Relaxed structures: HfMoSi2C4

Biaxial strain was applied to HfMoSi2C4 in the (0001) plane. Positive strain is tensile. Indices refer to the conventional cell of the ordered crystal (P3m1). The atoms and the rest of the lattice relaxed, so that the only stress is the imposed one.

HfMoSi2C4 (P3m1), relaxed in PBEsol (our DFT code):
{"group": "P3m1", "cell": {"a": 3.21, "c": 10.939}, "sites": [["C", "1a", 0, 0, 0.7312], ["C", "1b", "1/3", "2/3", 0.5042], ["C", "1b", "1/3", "2/3", 0.9918], ["C", "1c", "2/3", "1/3", 0.2802], ["Hf", "1b", "1/3", "2/3", 0.1945], ["Mo", "1a", 0, 0, 0.9229], ["Si", "1b", "1/3", "2/3", 0.6783], ["Si", "1c", "2/3", "1/3", 0.4488]]}

HfMoSi2C4 (P3m1), relaxed in SOGGA11 (VASP):
{"group": "P3m1", "cell": {"a": 3.23, "c": 10.929}, "sites": [["C", "1a", 0, 0, 0.7306], ["C", "1b", "1/3", "2/3", 0.5043], ["C", "1b", "1/3", "2/3", 0.99], ["C", "1c", "2/3", "1/3", 0.2815], ["Hf", "1b", "1/3", "2/3", 0.196], ["Mo", "1a", 0, 0, 0.9228], ["Si", "1b", "1/3", "2/3", 0.6775], ["Si", "1c", "2/3", "1/3", 0.4493]]}

HfMoSi2C4 (P3m1), relaxed in r2SCAN+SOC (our DFT code):
{"group": "P3m1", "cell": {"a": 3.224, "c": 10.958}, "sites": [["C", "1a", 0, 0, 0.7304], ["C", "1b", "1/3", "2/3", 0.5038], ["C", "1b", "1/3", "2/3", 0.9922], ["C", "1c", "2/3", "1/3", 0.2802], ["Hf", "1b", "1/3", "2/3", 0.1958], ["Mo", "1a", 0, 0, 0.9236], ["Si", "1b", "1/3", "2/3", 0.6775], ["Si", "1c", "2/3", "1/3", 0.4483]]}

HfMoSi2C4 (P3m1), relaxed in HSE06 (our DFT code):
{"group": "P3m1", "cell": {"a": 3.216, "c": 10.936}, "sites": [["C", "1a", 0, 0, 0.7312], ["C", "1b", "1/3", "2/3", 0.5045], ["C", "1b", "1/3", "2/3", 0.9905], ["C", "1c", "2/3", "1/3", 0.2806], ["Hf", "1b", "1/3", "2/3", 0.1956], ["Mo", "1a", 0, 0, 0.9229], ["Si", "1b", "1/3", "2/3", 0.6779], ["Si", "1c", "2/3", "1/3", 0.4489]]}

HfMoSi2C4 (P3m1), relaxed in HSE03 (our DFT code):
{"group": "P3m1", "cell": {"a": 3.218, "c": 10.941}, "sites": [["C", "1a", 0, 0, 0.7312], ["C", "1b", "1/3", "2/3", 0.5045], ["C", "1b", "1/3", "2/3", 0.9905], ["C", "1c", "2/3", "1/3", 0.2806], ["Hf", "1b", "1/3", "2/3", 0.1956], ["Mo", "1a", 0, 0, 0.9229], ["Si", "1b", "1/3", "2/3", 0.6779], ["Si", "1c", "2/3", "1/3", 0.4489]]}

HfMoSi2C4 (P3m1), -2% biaxial strain in the (0001) plane, relaxed in PBEsol (our DFT code):
{"group": "P3m1", "cell": {"a": 3.146, "c": 11.074}, "sites": [["C", "1a", 0, 0, 0.7307], ["C", "1b", "1/3", "2/3", 0.5049], ["C", "1b", "1/3", "2/3", 0.9937], ["C", "1c", "2/3", "1/3", 0.2825], ["Hf", "1b", "1/3", "2/3", 0.1938], ["Mo", "1a", 0, 0, 0.9201], ["Si", "1b", "1/3", "2/3", 0.677], ["Si", "1c", "2/3", "1/3", 0.4494]]}

HfMoSi2C4 (P3m1), -2% biaxial strain in the (0001) plane, relaxed in SOGGA11 (VASP):
{"group": "P3m1", "cell": {"a": 3.166, "c": 11.052}, "sites": [["C", "1a", 0, 0, 0.7302], ["C", "1b", "1/3", "2/3", 0.505], ["C", "1b", "1/3", "2/3", 0.9914], ["C", "1c", "2/3", "1/3", 0.2835], ["Hf", "1b", "1/3", "2/3", 0.195], ["Mo", "1a", 0, 0, 0.9207], ["Si", "1b", "1/3", "2/3", 0.6765], ["Si", "1c", "2/3", "1/3", 0.4498]]}

HfMoSi2C4 (P3m1), -2% biaxial strain in the (0001) plane, relaxed in r2SCAN+SOC (our DFT code):
{"group": "P3m1", "cell": {"a": 3.159, "c": 11.083}, "sites": [["C", "1a", 0, 0, 0.7298], ["C", "1b", "1/3", "2/3", 0.5044], ["C", "1b", "1/3", "2/3", 0.994], ["C", "1c", "2/3", "1/3", 0.2823], ["Hf", "1b", "1/3", "2/3", 0.1952], ["Mo", "1a", 0, 0, 0.9209], ["Si", "1b", "1/3", "2/3", 0.6764], ["Si", "1c", "2/3", "1/3", 0.449]]}

HfMoSi2C4 (P3m1), -2% biaxial strain in the (0001) plane, relaxed in HSE06 (our DFT code):
{"group": "P3m1", "cell": {"a": 3.152, "c": 11.054}, "sites": [["C", "1a", 0, 0, 0.7306], ["C", "1b", "1/3", "2/3", 0.505], ["C", "1b", "1/3", "2/3", 0.992], ["C", "1c", "2/3", "1/3", 0.2825], ["Hf", "1b", "1/3", "2/3", 0.1948], ["Mo", "1a", 0, 0, 0.9206], ["Si", "1b", "1/3", "2/3", 0.6769], ["Si", "1c", "2/3", "1/3", 0.4495]]}

HfMoSi2C4 (P3m1), -2% biaxial strain in the (0001) plane, relaxed in HSE03 (our DFT code):
{"group": "P3m1", "cell": {"a": 3.153, "c": 11.062}, "sites": [["C", "1a", 0, 0, 0.7306], ["C", "1b", "1/3", "2/3", 0.505], ["C", "1b", "1/3", "2/3", 0.9921], ["C", "1c", "2/3", "1/3", 0.2826], ["Hf", "1b", "1/3", "2/3", 0.1948], ["Mo", "1a", 0, 0, 0.9205], ["Si", "1b", "1/3", "2/3", 0.6769], ["Si", "1c", "2/3", "1/3", 0.4495]]}

HfMoSi2C4 (P3m1), -1% biaxial strain in the (0001) plane, relaxed in PBEsol (our DFT code):
{"group": "P3m1", "cell": {"a": 3.178, "c": 11.006}, "sites": [["C", "1a", 0, 0, 0.7309], ["C", "1b", "1/3", "2/3", 0.5045], ["C", "1b", "1/3", "2/3", 0.9927], ["C", "1c", "2/3", "1/3", 0.2814], ["Hf", "1b", "1/3", "2/3", 0.1941], ["Mo", "1a", 0, 0, 0.9216], ["Si", "1b", "1/3", "2/3", 0.6777], ["Si", "1c", "2/3", "1/3", 0.4491]]}

HfMoSi2C4 (P3m1), -1% biaxial strain in the (0001) plane, relaxed in SOGGA11 (VASP):
{"group": "P3m1", "cell": {"a": 3.198, "c": 10.99}, "sites": [["C", "1a", 0, 0, 0.7304], ["C", "1b", "1/3", "2/3", 0.5047], ["C", "1b", "1/3", "2/3", 0.9906], ["C", "1c", "2/3", "1/3", 0.2825], ["Hf", "1b", "1/3", "2/3", 0.1954], ["Mo", "1a", 0, 0, 0.9218], ["Si", "1b", "1/3", "2/3", 0.6771], ["Si", "1c", "2/3", "1/3", 0.4495]]}

HfMoSi2C4 (P3m1), -1% biaxial strain in the (0001) plane, relaxed in r2SCAN+SOC (our DFT code):
{"group": "P3m1", "cell": {"a": 3.191, "c": 11.019}, "sites": [["C", "1a", 0, 0, 0.7301], ["C", "1b", "1/3", "2/3", 0.5041], ["C", "1b", "1/3", "2/3", 0.993], ["C", "1c", "2/3", "1/3", 0.2812], ["Hf", "1b", "1/3", "2/3", 0.1954], ["Mo", "1a", 0, 0, 0.9224], ["Si", "1b", "1/3", "2/3", 0.677], ["Si", "1c", "2/3", "1/3", 0.4487]]}

HfMoSi2C4 (P3m1), -1% biaxial strain in the (0001) plane, relaxed in HSE06 (our DFT code):
{"group": "P3m1", "cell": {"a": 3.184, "c": 10.995}, "sites": [["C", "1a", 0, 0, 0.7309], ["C", "1b", "1/3", "2/3", 0.5048], ["C", "1b", "1/3", "2/3", 0.9912], ["C", "1c", "2/3", "1/3", 0.2816], ["Hf", "1b", "1/3", "2/3", 0.1952], ["Mo", "1a", 0, 0, 0.9218], ["Si", "1b", "1/3", "2/3", 0.6774], ["Si", "1c", "2/3", "1/3", 0.4492]]}

HfMoSi2C4 (P3m1), -1% biaxial strain in the (0001) plane, relaxed in HSE03 (our DFT code):
{"group": "P3m1", "cell": {"a": 3.186, "c": 11.0}, "sites": [["C", "1a", 0, 0, 0.7309], ["C", "1b", "1/3", "2/3", 0.5047], ["C", "1b", "1/3", "2/3", 0.9912], ["C", "1c", "2/3", "1/3", 0.2816], ["Hf", "1b", "1/3", "2/3", 0.1951], ["Mo", "1a", 0, 0, 0.9218], ["Si", "1b", "1/3", "2/3", 0.6774], ["Si", "1c", "2/3", "1/3", 0.4493]]}

HfMoSi2C4 (P3m1), +1% biaxial strain in the (0001) plane, relaxed in r2SCAN (our DFT code):
{"group": "P3m1", "cell": {"a": 3.256, "c": 10.904}, "sites": [["C", "1a", 0, 0, 0.7307], ["C", "1b", "1/3", "2/3", 0.5036], ["C", "1b", "1/3", "2/3", 0.9916], ["C", "1c", "2/3", "1/3", 0.2792], ["Hf", "1b", "1/3", "2/3", 0.1964], ["Mo", "1a", 0, 0, 0.9245], ["Si", "1b", "1/3", "2/3", 0.6779], ["Si", "1c", "2/3", "1/3", 0.448]]}

HfMoSi2C4 (P3m1), +1% biaxial strain in the (0001) plane, relaxed in PBEsol (our DFT code):
{"group": "P3m1", "cell": {"a": 3.242, "c": 10.875}, "sites": [["C", "1a", 0, 0, 0.7316], ["C", "1b", "1/3", "2/3", 0.5039], ["C", "1b", "1/3", "2/3", 0.991], ["C", "1c", "2/3", "1/3", 0.2791], ["Hf", "1b", "1/3", "2/3", 0.195], ["Mo", "1a", 0, 0, 0.9241], ["Si", "1b", "1/3", "2/3", 0.6788], ["Si", "1c", "2/3", "1/3", 0.4484]]}

HfMoSi2C4 (P3m1), +1% biaxial strain in the (0001) plane, relaxed in SOGGA11 (VASP):
{"group": "P3m1", "cell": {"a": 3.262, "c": 10.866}, "sites": [["C", "1a", 0, 0, 0.7309], ["C", "1b", "1/3", "2/3", 0.504], ["C", "1b", "1/3", "2/3", 0.9893], ["C", "1c", "2/3", "1/3", 0.2804], ["Hf", "1b", "1/3", "2/3", 0.1965], ["Mo", "1a", 0, 0, 0.9239], ["Si", "1b", "1/3", "2/3", 0.678], ["Si", "1c", "2/3", "1/3", 0.4489]]}

HfMoSi2C4 (P3m1), +1% biaxial strain in the (0001) plane, relaxed in r2SCAN+SOC (our DFT code):
{"group": "P3m1", "cell": {"a": 3.256, "c": 10.899}, "sites": [["C", "1a", 0, 0, 0.7308], ["C", "1b", "1/3", "2/3", 0.5036], ["C", "1b", "1/3", "2/3", 0.9916], ["C", "1c", "2/3", "1/3", 0.2791], ["Hf", "1b", "1/3", "2/3", 0.1963], ["Mo", "1a", 0, 0, 0.9247], ["Si", "1b", "1/3", "2/3", 0.678], ["Si", "1c", "2/3", "1/3", 0.4479]]}

HfMoSi2C4 (P3m1), +1% biaxial strain in the (0001) plane, relaxed in HSE06 (our DFT code):
{"group": "P3m1", "cell": {"a": 3.248, "c": 10.876}, "sites": [["C", "1a", 0, 0, 0.7315], ["C", "1b", "1/3", "2/3", 0.5042], ["C", "1b", "1/3", "2/3", 0.9898], ["C", "1c", "2/3", "1/3", 0.2795], ["Hf", "1b", "1/3", "2/3", 0.1961], ["Mo", "1a", 0, 0, 0.9239], ["Si", "1b", "1/3", "2/3", 0.6784], ["Si", "1c", "2/3", "1/3", 0.4485]]}

HfMoSi2C4 (P3m1), +1% biaxial strain in the (0001) plane, relaxed in HSE03 (our DFT code):
{"group": "P3m1", "cell": {"a": 3.25, "c": 10.882}, "sites": [["C", "1a", 0, 0, 0.7315], ["C", "1b", "1/3", "2/3", 0.5042], ["C", "1b", "1/3", "2/3", 0.9898], ["C", "1c", "2/3", "1/3", 0.2795], ["Hf", "1b", "1/3", "2/3", 0.196], ["Mo", "1a", 0, 0, 0.924], ["Si", "1b", "1/3", "2/3", 0.6784], ["Si", "1c", "2/3", "1/3", 0.4485]]}

HfMoSi2C4 (P3m1), +2% biaxial strain in the (0001) plane, relaxed in r2SCAN (our DFT code):
{"group": "P3m1", "cell": {"a": 3.288, "c": 10.844}, "sites": [["C", "1a", 0, 0, 0.7311], ["C", "1b", "1/3", "2/3", 0.5033], ["C", "1b", "1/3", "2/3", 0.991], ["C", "1c", "2/3", "1/3", 0.2781], ["Hf", "1b", "1/3", "2/3", 0.1969], ["Mo", "1a", 0, 0, 0.9256], ["Si", "1b", "1/3", "2/3", 0.6784], ["Si", "1c", "2/3", "1/3", 0.4475]]}

HfMoSi2C4 (P3m1), +2% biaxial strain in the (0001) plane, relaxed in PBEsol (our DFT code):
{"group": "P3m1", "cell": {"a": 3.274, "c": 10.81}, "sites": [["C", "1a", 0, 0, 0.732], ["C", "1b", "1/3", "2/3", 0.5036], ["C", "1b", "1/3", "2/3", 0.9903], ["C", "1c", "2/3", "1/3", 0.2779], ["Hf", "1b", "1/3", "2/3", 0.1955], ["Mo", "1a", 0, 0, 0.9254], ["Si", "1b", "1/3", "2/3", 0.6794], ["Si", "1c", "2/3", "1/3", 0.448]]}

HfMoSi2C4 (P3m1), +2% biaxial strain in the (0001) plane, relaxed in SOGGA11 (VASP):
{"group": "P3m1", "cell": {"a": 3.295, "c": 10.802}, "sites": [["C", "1a", 0, 0, 0.7312], ["C", "1b", "1/3", "2/3", 0.5037], ["C", "1b", "1/3", "2/3", 0.9886], ["C", "1c", "2/3", "1/3", 0.2793], ["Hf", "1b", "1/3", "2/3", 0.1971], ["Mo", "1a", 0, 0, 0.9249], ["Si", "1b", "1/3", "2/3", 0.6786], ["Si", "1c", "2/3", "1/3", 0.4486]]}

HfMoSi2C4 (P3m1), +2% biaxial strain in the (0001) plane, relaxed in r2SCAN+SOC (our DFT code):
{"group": "P3m1", "cell": {"a": 3.288, "c": 10.84}, "sites": [["C", "1a", 0, 0, 0.7312], ["C", "1b", "1/3", "2/3", 0.5033], ["C", "1b", "1/3", "2/3", 0.9911], ["C", "1c", "2/3", "1/3", 0.2779], ["Hf", "1b", "1/3", "2/3", 0.1968], ["Mo", "1a", 0, 0, 0.9258], ["Si", "1b", "1/3", "2/3", 0.6784], ["Si", "1c", "2/3", "1/3", 0.4474]]}

HfMoSi2C4 (P3m1), +2% biaxial strain in the (0001) plane, relaxed in HSE06 (our DFT code):
{"group": "P3m1", "cell": {"a": 3.28, "c": 10.816}, "sites": [["C", "1a", 0, 0, 0.7319], ["C", "1b", "1/3", "2/3", 0.5039], ["C", "1b", "1/3", "2/3", 0.9892], ["C", "1c", "2/3", "1/3", 0.2784], ["Hf", "1b", "1/3", "2/3", 0.1966], ["Mo", "1a", 0, 0, 0.925], ["Si", "1b", "1/3", "2/3", 0.6788], ["Si", "1c", "2/3", "1/3", 0.4481]]}

HfMoSi2C4 (P3m1), +2% biaxial strain in the (0001) plane, relaxed in HSE03 (our DFT code):
{"group": "P3m1", "cell": {"a": 3.282, "c": 10.821}, "sites": [["C", "1a", 0, 0, 0.7319], ["C", "1b", "1/3", "2/3", 0.5039], ["C", "1b", "1/3", "2/3", 0.9892], ["C", "1c", "2/3", "1/3", 0.2785], ["Hf", "1b", "1/3", "2/3", 0.1965], ["Mo", "1a", 0, 0, 0.925], ["Si", "1b", "1/3", "2/3", 0.6789], ["Si", "1c", "2/3", "1/3", 0.4481]]}

HfMoSi2C4 (P3m1), +2% biaxial strain in the (0001) plane, other dimensions held, relaxed in r2SCAN (our DFT code):
{"group": "P3m1", "cell": {"a": 3.288, "c": 10.964}, "sites": [["C", "1a", 0, 0, 0.7313], ["C", "1b", "1/3", "2/3", 0.5035], ["C", "1b", "1/3", "2/3", 0.9912], ["C", "1c", "2/3", "1/3", 0.2787], ["Hf", "1b", "1/3", "2/3", 0.1967], ["Mo", "1a", 0, 0, 0.9252], ["Si", "1b", "1/3", "2/3", 0.678], ["Si", "1c", "2/3", "1/3", 0.4474]]}

HfMoSi2C4 (P3m1), +2% biaxial strain in the (0001) plane, other dimensions held, relaxed in PBEsol (our DFT code):
{"group": "P3m1", "cell": {"a": 3.274, "c": 10.939}, "sites": [["C", "1a", 0, 0, 0.7323], ["C", "1b", "1/3", "2/3", 0.5039], ["C", "1b", "1/3", "2/3", 0.9905], ["C", "1c", "2/3", "1/3", 0.2785], ["Hf", "1b", "1/3", "2/3", 0.1953], ["Mo", "1a", 0, 0, 0.9248], ["Si", "1b", "1/3", "2/3", 0.6789], ["Si", "1c", "2/3", "1/3", 0.4479]]}

HfMoSi2C4 (P3m1), +2% biaxial strain in the (0001) plane, other dimensions held, relaxed in SOGGA11 (VASP):
{"group": "P3m1", "cell": {"a": 3.295, "c": 10.928}, "sites": [["C", "1a", 0, 0, 0.7315], ["C", "1b", "1/3", "2/3", 0.5039], ["C", "1b", "1/3", "2/3", 0.9889], ["C", "1c", "2/3", "1/3", 0.2798], ["Hf", "1b", "1/3", "2/3", 0.197], ["Mo", "1a", 0, 0, 0.9244], ["Si", "1b", "1/3", "2/3", 0.678], ["Si", "1c", "2/3", "1/3", 0.4485]]}

HfMoSi2C4 (P3m1), +2% biaxial strain in the (0001) plane, other dimensions held, relaxed in r2SCAN+SOC (our DFT code):
{"group": "P3m1", "cell": {"a": 3.288, "c": 10.958}, "sites": [["C", "1a", 0, 0, 0.7314], ["C", "1b", "1/3", "2/3", 0.5035], ["C", "1b", "1/3", "2/3", 0.9912], ["C", "1c", "2/3", "1/3", 0.2785], ["Hf", "1b", "1/3", "2/3", 0.1967], ["Mo", "1a", 0, 0, 0.9254], ["Si", "1b", "1/3", "2/3", 0.678], ["Si", "1c", "2/3", "1/3", 0.4474]]}

HfMoSi2C4 (P3m1), +2% biaxial strain in the (0001) plane, other dimensions held, relaxed in HSE06 (our DFT code):
{"group": "P3m1", "cell": {"a": 3.28, "c": 10.935}, "sites": [["C", "1a", 0, 0, 0.7322], ["C", "1b", "1/3", "2/3", 0.5042], ["C", "1b", "1/3", "2/3", 0.9893], ["C", "1c", "2/3", "1/3", 0.279], ["Hf", "1b", "1/3", "2/3", 0.1965], ["Mo", "1a", 0, 0, 0.9245], ["Si", "1b", "1/3", "2/3", 0.6784], ["Si", "1c", "2/3", "1/3", 0.4481]]}

HfMoSi2C4 (P3m1), +2% biaxial strain in the (0001) plane, other dimensions held, relaxed in HSE03 (our DFT code):
{"group": "P3m1", "cell": {"a": 3.282, "c": 10.941}, "sites": [["C", "1a", 0, 0, 0.7322], ["C", "1b", "1/3", "2/3", 0.5042], ["C", "1b", "1/3", "2/3", 0.9892], ["C", "1c", "2/3", "1/3", 0.279], ["Hf", "1b", "1/3", "2/3", 0.1964], ["Mo", "1a", 0, 0, 0.9245], ["Si", "1b", "1/3", "2/3", 0.6784], ["Si", "1c", "2/3", "1/3", 0.448]]}
